Relaxed structures: CoNi2Zn

In CoNi2Zn, every Ni atom was replaced by Fe, Pd or Pt. Each began in the structure of CoNi2Zn, and the atoms and the lattice relaxed within its symmetry.

CoNi2Zn (P4mm), spin-polarized, relaxed in r2SCAN (GPAW):
{"group": "P4mm", "cell": {"a": 2.511, "c": 7.107}, "sites": [["Co", "1a", 0, 0, 0.9991], ["Ni", "1a", 0, 0, 0.4781], ["Ni", "1b", 0.5, 0.5, 0.2382], ["Zn", "1b", 0.5, 0.5, 0.7304]]}

CoNi2Zn (P4mm), spin-polarized, relaxed in HSE06 (our DFT code) (doubtful):
{"group": "P4mm", "cell": {"a": 2.651, "c": 6.934}, "sites": [["Co", "1a", 0, 0, 0.0037], ["Ni", "1a", 0, 0, 0.4718], ["Ni", "1b", 0.5, 0.5, 0.2506], ["Zn", "1b", 0.5, 0.5, 0.7196]]}

CoFe2Zn (P4mm), spin-polarized, relaxed in PBEsol (our DFT code):
{"group": "P4mm", "cell": {"a": 2.877, "c": 5.492}, "sites": [["Co", "1a", 0, 0, 0.9991], ["Fe", "1a", 0, 0, 0.4743], ["Fe", "1b", 0.5, 0.5, 0.2326], ["Zn", "1b", 0.5, 0.5, 0.7397]]}

CoFe2Zn (P4mm), spin-polarized, relaxed in HSE06 (our DFT code) (doubtful):
{"group": "P4mm", "cell": {"a": 3.047, "c": 5.463}, "sites": [["Co", "1a", 0, 0, 0.0041], ["Fe", "1a", 0, 0, 0.4684], ["Fe", "1b", 0.5, 0.5, 0.2347], ["Zn", "1b", 0.5, 0.5, 0.7385]]}

CoPd2Zn (P4mm), spin-polarized, relaxed in HSE06 (our DFT code) (doubtful):
{"group": "P4mm", "cell": {"a": 2.751, "c": 7.576}, "sites": [["Co", "1a", 0, 0, 0.992], ["Pd", "1a", 0, 0, 0.4985], ["Pd", "1b", 0.5, 0.5, 0.2265], ["Zn", "1b", 0.5, 0.5, 0.7286]]}

CoPt2Zn (P4mm), spin-polarized, relaxed in r2SCAN (GPAW):
{"group": "P4mm", "cell": {"a": 2.728, "c": 7.469}, "sites": [["Co", "1a", 0, 0, 0.9831], ["Pt", "1a", 0, 0, 0.5008], ["Pt", "1b", 0.5, 0.5, 0.2166], ["Zn", "1b", 0.5, 0.5, 0.7452]]}

CoPt2Zn (P4mm), spin-polarized, relaxed in HSE06 (our DFT code):
{"group": "P4mm", "cell": {"a": 2.738, "c": 7.672}, "sites": [["Co", "1a", 0, 0, 0.9913], ["Pt", "1a", 0, 0, 0.4984], ["Pt", "1b", 0.5, 0.5, 0.2246], ["Zn", "1b", 0.5, 0.5, 0.7314]]}

CoPt2Zn (P4mm), held on the lattice of CoNi2Zn, spin-polarized, relaxed in PBEsol (our DFT code):
{"group": "P4mm", "cell": {"a": 2.514, "c": 6.923}, "sites": [["Co", "1a", 0, 0, 0.9734], ["Pt", "1a", 0, 0, 0.5032], ["Pt", "1b", 0.5, 0.5, 0.2135], ["Zn", "1b", 0.5, 0.5, 0.7556]]}

CoPt2Zn (P4mm), held on the lattice of CoNi2Zn, spin-polarized, relaxed in r2SCAN (GPAW):
{"group": "P4mm", "cell": {"a": 2.511, "c": 7.106}, "sites": [["Co", "1a", 0, 0, 0.9746], ["Pt", "1a", 0, 0, 0.5033], ["Pt", "1b", 0.5, 0.5, 0.2147], ["Zn", "1b", 0.5, 0.5, 0.7531]]}

CoPt2Zn (P4mm), held on the lattice of CoNi2Zn, spin-polarized, relaxed in HSE06 (our DFT code):
{"group": "P4mm", "cell": {"a": 2.651, "c": 6.936}, "sites": [["Co", "1a", 0, 0, 0.9775], ["Pt", "1a", 0, 0, 0.5046], ["Pt", "1b", 0.5, 0.5, 0.2174], ["Zn", "1b", 0.5, 0.5, 0.7462]]}
